Relaxed structures: Sr2CaIrS6

In Sr2CaIrS6, every Ir atom was replaced by Co or Rh. Each began in the structure of Sr2CaIrS6, and the atoms and the lattice relaxed within its symmetry.

Sr2CaIrS6 (P21/c), relaxed in r2SCAN+rVV10 (our DFT code):
{"group": "P2_1/c", "cell": {"a": 5.678, "b": 7.629, "c": 11.393, "beta": 115.38}, "sites": [["Ca", "2a", 0, 0, 0], ["Ir", "2d", 0.5, 0, 0.5], ["S", "4e", 0.1324, 0.1056, 0.519], ["S", "4e", 0.2208, 0.5182, 0.7676], ["S", "4e", 0.4515, 0.695, 0.5333], ["Sr", "4e", 0.3039, 0.6064, 0.2577]]}

Sr2CaIrS6 (P21/c), relaxed in optB88-vdW (CP2K):
{"group": "P2_1/c", "cell": {"a": 5.75, "b": 7.647, "c": 11.532, "beta": 115.58}, "sites": [["Ca", "2a", 0, 0, 0], ["Ir", "2d", 0.5, 0, 0.5], ["S", "4e", 0.1346, 0.1084, 0.5194], ["S", "4e", 0.2242, 0.518, 0.7668], ["S", "4e", 0.4502, 0.6932, 0.5328], ["Sr", "4e", 0.2976, 0.603, 0.2577]]}

Sr2CaCoS6 (P21/c), spin-polarized, relaxed in PBEsol (our DFT code):
{"group": "P2_1/c", "cell": {"a": 5.566, "b": 7.324, "c": 11.408, "beta": 115.31}, "sites": [["Ca", "2a", 0, 0, 0], ["Co", "2d", 0.5, 0, 0.5], ["S", "4e", 0.1392, 0.1075, 0.5116], ["S", "4e", 0.2345, 0.5173, 0.7726], ["S", "4e", 0.4615, 0.6959, 0.5278], ["Sr", "4e", 0.2951, 0.595, 0.2557]]}

Sr2CaCoS6 (P21/c), spin-polarized, relaxed in r2SCAN+rVV10 (our DFT code):
{"group": "P2_1/c", "cell": {"a": 5.652, "b": 7.398, "c": 11.593, "beta": 115.93}, "sites": [["Ca", "2a", 0, 0, 0], ["Co", "2d", 0.5, 0, 0.5], ["S", "4e", 0.1346, 0.1082, 0.5118], ["S", "4e", 0.2363, 0.5216, 0.7701], ["S", "4e", 0.4581, 0.6979, 0.5262], ["Sr", "4e", 0.2898, 0.589, 0.2563]]}

Sr2CaRhS6 (P21/c), relaxed in PBEsol (our DFT code):
{"group": "P2_1/c", "cell": {"a": 5.676, "b": 7.289, "c": 11.66, "beta": 116.29}, "sites": [["Ca", "2a", 0, 0, 0], ["Rh", "2d", 0.5, 0, 0.5], ["S", "4e", 0.133, 0.1099, 0.5154], ["S", "4e", 0.2399, 0.5048, 0.7687], ["S", "4e", 0.4779, 0.6692, 0.5275], ["Sr", "4e", 0.2831, 0.6003, 0.254]]}

Sr2CaRhS6 (P21/c), relaxed in r2SCAN+rVV10 (our DFT code):
{"group": "P2_1/c", "cell": {"a": 5.775, "b": 7.247, "c": 11.895, "beta": 116.88}, "sites": [["Ca", "2a", 0, 0, 0], ["Rh", "2d", 0.5, 0, 0.5], ["S", "4e", 0.1326, 0.1087, 0.5148], ["S", "4e", 0.2436, 0.5052, 0.7677], ["S", "4e", 0.4656, 0.6682, 0.5261], ["Sr", "4e", 0.2766, 0.5928, 0.2543]]}

Sr2CaRhS6 (P21/c), relaxed in optB88-vdW (CP2K):
{"group": "P2_1/c", "cell": {"a": 5.805, "b": 7.421, "c": 11.907, "beta": 116.72}, "sites": [["Ca", "2a", 0, 0, 0], ["Rh", "2d", 0.5, 0, 0.5], ["S", "4e", 0.134, 0.1098, 0.5166], ["S", "4e", 0.2393, 0.5083, 0.7661], ["S", "4e", 0.4636, 0.6737, 0.5274], ["Sr", "4e", 0.2789, 0.5961, 0.2556]]}

Sr2CaCoS6 (P21/c), held on the lattice of Sr2CaIrS6, spin-polarized, relaxed in r2SCAN (our DFT code):
{"group": "P2_1/c", "cell": {"a": 5.707, "b": 7.665, "c": 11.474, "beta": 115.48}, "sites": [["Ca", "2a", 0, 0, 0], ["Co", "2d", 0.5, 0, 0.5], ["S", "4e", 0.1351, 0.1043, 0.5136], ["S", "4e", 0.2351, 0.5222, 0.7697], ["S", "4e", 0.4581, 0.703, 0.5274], ["Sr", "4e", 0.2921, 0.5985, 0.2553]]}

Sr2CaCoS6 (P21/c), held on the lattice of Sr2CaIrS6, spin-polarized, relaxed in PBEsol (our DFT code):
{"group": "P2_1/c", "cell": {"a": 5.611, "b": 7.599, "c": 11.268, "beta": 114.93}, "sites": [["Ca", "2a", 0, 0, 0], ["Co", "2d", 0.5, 0, 0.5], ["S", "4e", 0.14, 0.1036, 0.5127], ["S", "4e", 0.2313, 0.5195, 0.7713], ["S", "4e", 0.4581, 0.7044, 0.5291], ["Sr", "4e", 0.2995, 0.6039, 0.2548]]}

Sr2CaCoS6 (P21/c), held on the lattice of Sr2CaIrS6, spin-polarized, relaxed in r2SCAN+rVV10 (our DFT code):
{"group": "P2_1/c", "cell": {"a": 5.678, "b": 7.629, "c": 11.394, "beta": 115.38}, "sites": [["Ca", "2a", 0, 0, 0], ["Co", "2d", 0.5, 0, 0.5], ["S", "4e", 0.1352, 0.1053, 0.5141], ["S", "4e", 0.2322, 0.5217, 0.7699], ["S", "4e", 0.4589, 0.7025, 0.5287], ["Sr", "4e", 0.295, 0.5998, 0.2554]]}
